Ta5NbC6 (Cmmm)

Ta5NbC6 was derived from Ta5WC6 (Cmmm; itself made from TaC by substitution) by replacing W by Nb.

How was it computed?
The geometry is from PBE (Quantum ESPRESSO, 80 Ry cutoff) under symmetry constraints. Values from the machine-learned potential MACE-MPA-0 follow a separate relaxation.

Computing times, on virtual CPUs of a shared server
Method | k-points | One run
PBE (Quantum ESPRESSO) | 7×7×7 | 5.4 min on 8 CPUs
MACE-MPA-0 | n/a | under 1 s on 1 CPU
One run is the wall time to compute the 12-atom cell from scratch, at fixed geometry with those k-points, plus any analysis of its bands, orbitals and charges, which differs between methods.

The density of states is a broadened average over interpolated bands, and can be 20% or more from the value at the Fermi level itself. The formation energy's elemental references include diamond-cubic C.

Where are the atoms?
The crystal is orthorhombic (Cmmm). Its primitive cell in JSON:
{"lattice_angstrom": [[0.0, -6.7088, -2.239], [0.0, 6.7088, -2.239], [4.4795, 0.0, 0.0]], "species": ["C", "C", "C", "C", "C", "C", "Ta", "Ta", "Ta", "Ta", "Ta", "Nb"], "fractional": [[0.0, 0.0, 0.5], [0.3315, 0.6685, 0.5], [0.6685, 0.3315, 0.5], [0.5, 0.5, 0.0], [0.8328, 0.1672, 0.0], [0.1672, 0.8328, 0.0], [0.6654, 0.3346, 0.0], [0.0, 0.0, 0.0], [0.3346, 0.6654, 0.0], [0.1646, 0.8354, 0.5], [0.8354, 0.1646, 0.5], [0.5, 0.5, 0.5]]}

What does the calculation predict?
Method | Formation energy (eV/atom) | Volume per atom (Å³) | Bulk modulus (GPa) | Density of states within 0.4 eV of E_F (states/eV per atom)
PBE | −0.659 | 11.21 | n/a | 0.31
MACE-MPA-0 | −0.625 | 11.22 | 377 | n/a

It has no band gap in PBE.

What is known of its stability?
At 0 K, MACE-MPA-0 finds no imaginary vibration in a supercell of 24 atoms.